Relaxed structures: Rb2ZrCl6

One point defect at a time was put into Rb2ZrCl6: Rb vacancy; Cl interstitial. The perfect cell has 36 atoms. Its lattice was held, and the atoms relaxed.

A neutral Rb vacancy in Rb2ZrCl6 (Fm-3m), 36-atom cell, spin-polarized, relaxed in r2SCAN:
{"group": "P-43m", "cell": {"a": 10.217}, "sites": [["Cl", "12i", 0.0078, 0.2482, 0.7518], ["Cl", "12i", 0.2456, 0.2456, 0.5084], ["Rb", "1a", 0, 0, 0], ["Rb", "3c", 0, 0.5, 0.5], ["Rb", "3d", 0, 0, 0.5], ["Zr", "4e", 0.2518, 0.2518, 0.7482]]}

A neutral Rb vacancy in Rb2ZrCl6 (Fm-3m), 36-atom cell, spin-polarized, relaxed in PBEsol:
{"group": "P-43m", "cell": {"a": 10.116}, "sites": [["Cl", "12i", 0.0071, 0.2482, 0.7518], ["Cl", "12i", 0.2456, 0.2456, 0.5073], ["Rb", "1a", 0, 0, 0], ["Rb", "3c", 0, 0.5, 0.5], ["Rb", "3d", 0, 0, 0.5], ["Zr", "4e", 0.252, 0.252, 0.748]]}

A neutral Cl interstitial in Rb2ZrCl6 (Fm-3m), 36-atom cell, spin-polarized, relaxed in r2SCAN:
37
Lattice="0 -10.2166 0 -10.2166 0 0 0 0 -10.2166" pbc="T T T"
Cl -2.652 -5.153 -10.172
Zr -5.116 -5.121 -10.198
Cl -7.579 -5.179 -10.14
Cl -5.106 -6.926 -8.374
Cl -5.101 -4.258 -7.758
Cl -0.002 -0.03 -7.816
Rb -7.748 -2.411 -7.728
Rb -2.453 -2.419 -7.724
Rb -2.199 -7.764 -7.567
Rb -8.033 -7.74 -7.589
Cl -0.02 -5.06 -7.596
Cl -5.088 -0.059 -7.593
Cl -7.588 -10.162 -5.158
Cl -7.751 -5.073 -5.175
Zr -5.103 -10.196 -5.128
Cl -2.618 -10.199 -5.131
Cl -5.083 -7.73 -5.052
Cl -0.006 -7.513 -5.077
Zr -10.214 -5.004 -5.121
Cl -2.463 -5.049 -5.136
Cl -10.201 -2.555 -5.135
Cl -5.123 -2.435 -5.043
Rb -7.738 -7.595 -2.695
Rb -2.467 -7.599 -2.686
Cl -10.198 -5.027 -2.655
Cl -5.117 -0.047 -2.67
Cl -10.206 -10.194 -2.558
Rb -7.595 -2.529 -2.583
Rb -2.637 -2.542 -2.572
Cl -5.133 -4.929 -2.483
Cl -5.105 -7.575 -0.812
Cl -5.131 -2.624 -0.208
Zr -10.215 -10.206 -0.111
Cl -2.463 -10.19 -0.057
Cl -0.018 -7.731 -0.055
Cl -10.202 -2.456 -0.083
Cl -7.751 -10.157 -0.043

A neutral Cl interstitial in Rb2ZrCl6 (Fm-3m), 36-atom cell, spin-polarized, relaxed in PBEsol:
37
Lattice="0 -10.1161 0 -10.1161 0 0 0 0 -10.1161" pbc="T T T"
Zr -5.068 -5.081 -10.088
Cl -2.617 -5.098 -10.077
Cl -7.517 -5.133 -10.033
Cl -5.052 -6.859 -8.274
Cl -5.049 -4.187 -7.694
Rb -7.678 -2.381 -7.655
Cl 0 -0.031 -7.733
Rb -2.418 -2.39 -7.647
Rb -7.958 -7.659 -7.523
Rb -2.172 -7.691 -7.494
Cl -0.026 -5.015 -7.528
Cl -5.035 -0.057 -7.524
Cl -7.521 -10.06 -5.108
Zr -5.052 -10.095 -5.076
Cl -2.582 -10.102 -5.078
Zr -10.113 -4.954 -5.068
Cl -7.665 -5.027 -5.125
Cl -2.447 -5.001 -5.076
Cl -10.098 -2.52 -5.086
Cl -5.029 -7.647 -4.998
Cl -0.005 -7.448 -5.027
Cl -5.074 -2.424 -4.99
Rb -7.662 -7.517 -2.674
Rb -2.439 -7.523 -2.662
Cl -10.093 -4.979 -2.617
Rb -7.517 -2.505 -2.56
Cl -5.067 -0.046 -2.63
Cl -10.106 -10.095 -2.546
Cl -5.091 -4.882 -2.461
Rb -2.623 -2.523 -2.543
Cl -5.054 -7.493 -0.817
Cl -5.088 -2.596 -0.217
Zr -10.114 -10.109 -0.114
Cl -2.448 -10.1 -0.054
Cl -0.022 -7.649 -0.053
Cl -10.097 -2.444 -0.082
Cl -7.666 -10.059 -0.042
